CrAsP3 (C2/c)

The starting structure is that of FeP4 (C2/c), with Fe replaced by Cr, and the P on one of its sites replaced by As.

Method
VASP relaxed the atoms and the lattice in PBE, with PBE PAW potentials (P, Cr_pv, As), a 520 eV cutoff, Gaussian smearing of 0.1 eV and 6×6×3 k-points along the computed cell's own vectors. The spins are collinear and spin–orbit coupling is left out, so no moment has an orbital part. An atom's moment is the part within a sphere round it, so the atoms' moments needn't add up to the cell's. In a test, a search of spin orders like the one below ended with antiparallel spins for three in four known antiferromagnets, and with parallel ones for seven in eight ferromagnets.

Computing times, on virtual CPUs of a shared Intel Xeon server
Method | k-points | Work | Runs | Total CPU time
PBE (VASP) | 6×6×3 | 1 cell of 20 atoms, relaxed | 5 | 5.6 h
A total includes any relaxation, mostly from another method's geometry, and further runs for band edges, spin states, other properties or references, whose cells and meshes can differ.

The PBE formation energy is against the pure elements, each relaxed by the same method, and has no fitted corrections. In a test on known compounds, such values lay typically 0.05 eV per atom from measured enthalpies, and over 0.18 in one case of ten. It doesn't show whether the crystal is stable against other compounds.

Structure
The crystal is monoclinic (C2/c). Its 20-atom cell in extended XYZ format, in Å:
20
Lattice="2.6484 -5.4612 -0.1232 2.6484 5.4612 -0.1232 -0.7853 0 11.043" pbc="T T T"
P 2.063 -1.06 5.073
P 1.671 1.06 10.595
P 2.448 1.06 5.723
P 1.39 -0.401 3.028
P 0.997 0.401 8.549
P 1.023 -2.989 8.62
P 3.122 0.401 7.769
P 2.841 -1.06 0.202
P 3.514 -0.401 2.247
P 1.415 2.989 3.098
P 3.096 -2.989 7.698
P 3.489 2.989 2.177
Cr 2.059 4.095 8.159
Cr 2.452 -4.095 2.638
Cr 0.932 2.731 5.46
Cr 1.324 -2.731 -0.062
As 1.937 -4.38 4.944
As 2.967 -4.38 0.331
As 1.544 4.38 10.466
As 2.575 4.38 5.852

Spin moments in μB, in the same order of atoms:
PBE: 0.00 0.00 0.00 0.00 0.00 0.00 0.00 0.00 0.00 0.00 0.00 0.00 0.03 0.03 −0.02 −0.02 0.00 0.00 0.00 0.00

Results
Property | Method and value
Net spin moment of the 20-atom cell | PBE gives 0.02 μB
Formation energy | PBE gives −0.183 eV/atom
Volume | PBE gives 15.92 Å³ per atom

In PBE the state given has no atom with a moment of 0.1 μB or more, and no gap or one of under 0.1 eV. Its spins started with sizes of 3 μB on Cr. The crystal was first relaxed from a start with parallel spins, and two other patterns of signs were then tried at that geometry. The first state is the one given. The nearest other had antiparallel spins that don't cancel, with a net moment of 0.36 μB for this cell, and lay within 1 meV per atom of Cr of it, above or below. So small a difference leaves the true order open. The relaxation kept the symmetry of the atoms and their starting spins. Any distortions of under 0.02 Å were then averaged out.